Relaxed structures: Pd8SeS

A uniaxial stress strained Pd8SeS along [100]. Positive strain is tensile. The atoms and the rest of the lattice relaxed, so that the only stress is the imposed one.

Pd8SeS (P-4), -1.6% uniaxial strain along [100], relaxed in r2SCAN (VASP):
{"group": "P2", "cell": {"a": 5.132, "b": 5.713, "c": 5.233, "beta": 90.07}, "sites": [["Pd", "2e", 0.1352, 0.3377, 0.7395], ["Pd", "2e", 0.2283, 0.8489, 0.6434], ["Pd", "2e", 0.261, 0.6623, 0.1348], ["Pd", "2e", 0.3571, 0.1514, 0.2277], ["S", "1a", 0, 0.9991, 0], ["Se", "1d", 0.5, 0.5004, 0.5]]}

Pd8SeS (P-4), -0.8% uniaxial strain along [100], relaxed in r2SCAN (VASP):
{"group": "P2", "cell": {"a": 5.174, "b": 5.686, "c": 5.225, "beta": 90.04}, "sites": [["Pd", "2e", 0.135, 0.3375, 0.7391], ["Pd", "2e", 0.2278, 0.8484, 0.6432], ["Pd", "2e", 0.2611, 0.6624, 0.1347], ["Pd", "2e", 0.3571, 0.1518, 0.2275], ["S", "1a", 0, 0.9996, 0], ["Se", "1d", 0.5, 0.5002, 0.5]]}

Pd8SeS (P-4), -0.8% uniaxial strain along [100], relaxed in PBEsol (VASP):
{"group": "P2", "cell": {"a": 5.119, "b": 5.615, "c": 5.169, "beta": 90.03}, "sites": [["Pd", "2e", 0.1317, 0.3377, 0.7394], ["Pd", "2e", 0.2279, 0.8489, 0.6403], ["Pd", "2e", 0.261, 0.6623, 0.1316], ["Pd", "2e", 0.36, 0.1512, 0.2277], ["S", "1a", 0, 0.9997, 0], ["Se", "1d", 0.5, 0.5, 0.5]]}

Pd8SeS (P-4), +0.8% uniaxial strain along [100], relaxed in r2SCAN (VASP):
{"group": "P2", "cell": {"a": 5.207, "b": 5.638, "c": 5.257, "beta": 90.04}, "sites": [["Pd", "2e", 0.1346, 0.6627, 0.7387], ["Pd", "2e", 0.2271, 0.1524, 0.6429], ["Pd", "2e", 0.2616, 0.3374, 0.1343], ["Pd", "2e", 0.3573, 0.8474, 0.2268], ["S", "1a", 0, 0.0003, 0], ["Se", "1d", 0.5, 0.4999, 0.5]]}

Pd8SeS (P-4), +0.8% uniaxial strain along [100], relaxed in PBEsol (VASP):
{"group": "P2", "cell": {"a": 5.151, "b": 5.569, "c": 5.202, "beta": 90.04}, "sites": [["Pd", "2e", 0.1314, 0.6623, 0.7388], ["Pd", "2e", 0.227, 0.1517, 0.6402], ["Pd", "2e", 0.2617, 0.3377, 0.1313], ["Pd", "2e", 0.3602, 0.8482, 0.2269], ["S", "1a", 0, 0.0002, 0], ["Se", "1d", 0.5, 0.5, 0.5]]}

Pd8SeS (P-4), +1.6% uniaxial strain along [100], relaxed in r2SCAN (VASP):
{"group": "P2", "cell": {"a": 5.197, "b": 5.616, "c": 5.299, "beta": 90.08}, "sites": [["Pd", "2e", 0.1346, 0.6628, 0.7386], ["Pd", "2e", 0.2268, 0.1527, 0.643], ["Pd", "2e", 0.2619, 0.3374, 0.134], ["Pd", "2e", 0.3575, 0.847, 0.2263], ["S", "1a", 0, 0.0006, 0], ["Se", "1d", 0.5, 0.4998, 0.5]]}

Pd8SeS (P-4), +1.6% uniaxial strain along [100], relaxed in PBEsol (VASP):
{"group": "P2", "cell": {"a": 5.141, "b": 5.548, "c": 5.243, "beta": 90.08}, "sites": [["Pd", "2e", 0.1313, 0.6622, 0.7387], ["Pd", "2e", 0.2266, 0.152, 0.6403], ["Pd", "2e", 0.2622, 0.3377, 0.131], ["Pd", "2e", 0.3605, 0.8479, 0.2264], ["S", "1a", 0, 0.0003, 0], ["Se", "1d", 0.5, 0.4999, 0.5]]}

Pd8SeS (P-4), +1.6% uniaxial strain along [100], other dimensions held, relaxed in r2SCAN (VASP):
{"group": "P2", "cell": {"a": 5.216, "b": 5.66, "c": 5.299, "beta": 90.0}, "sites": [["Pd", "2e", 0.1357, 0.663, 0.7391], ["Pd", "2e", 0.2271, 0.1527, 0.6441], ["Pd", "2e", 0.2614, 0.3371, 0.1352], ["Pd", "2e", 0.3562, 0.847, 0.2266], ["S", "1a", 0, 0.0006, 0], ["Se", "1d", 0.5, 0.4998, 0.5]]}

Pd8SeS (P-4), +1.6% uniaxial strain along [100], other dimensions held, relaxed in PBEsol (VASP):
{"group": "P2", "cell": {"a": 5.16, "b": 5.591, "c": 5.243, "beta": 90.0}, "sites": [["Pd", "2e", 0.1323, 0.6626, 0.7394], ["Pd", "2e", 0.2271, 0.152, 0.6411], ["Pd", "2e", 0.2614, 0.3373, 0.132], ["Pd", "2e", 0.3594, 0.8479, 0.2269], ["S", "1a", 0, 0.0004, 0], ["Se", "1d", 0.5, 0.4999, 0.5]]}
